Tetragonal Y6GaBCPb from first principles

This crystal was built from Y6GaB2Pb (P4/mmm; itself made from Y3GaC by substitution) by replacing 50% of the B by C in an ordered pattern.

LDA: plane-wave DFT (Quantum ESPRESSO), gave the structure
PET-OMAD-S: machine-learned potential, relaxed for itself

Computing times, on virtual CPUs of a shared server
Method | k-points | One run
LDA (Quantum ESPRESSO) | 7×7×3 | 2.7 min on 8 CPUs
TPSS (VASP) | 7×7×3 | not given
PET-OMAD-S | n/a | under 1 s on 1 CPU
One run is the wall time to compute the 10-atom cell from scratch, at fixed geometry with those k-points, plus any analysis of its bands, orbitals and charges, which differs between methods.

The formation energy's elemental references include diamond-cubic C.

The crystal is tetragonal, P4mm (No. 99), with a = 4.830 Å, c = 9.731 Å. Its sites are C 1b (1/2, 1/2, 0.247); B 1b (1/2, 1/2, 0.745); Ga 1a (0, 0, 0.008); Y 2c (0, 1/2, 0.242), 1b (1/2, 1/2, 0.005), 2c (0, 1/2, 0.759), 1b (1/2, 1/2, 0.494); Pb 1a (0, 0, 0.498).

At 0 K, PET-OMAD-S finds no imaginary vibration in a supercell of 40 atoms.

Formation energy (eV/atom): LDA gives −0.484, PET-OMAD-S gives −0.482
Volume per atom (Å³): LDA gives 22.70, PET-OMAD-S gives 23.42
Bulk modulus (GPa): PET-OMAD-S gives 71

It has no band gap in LDA.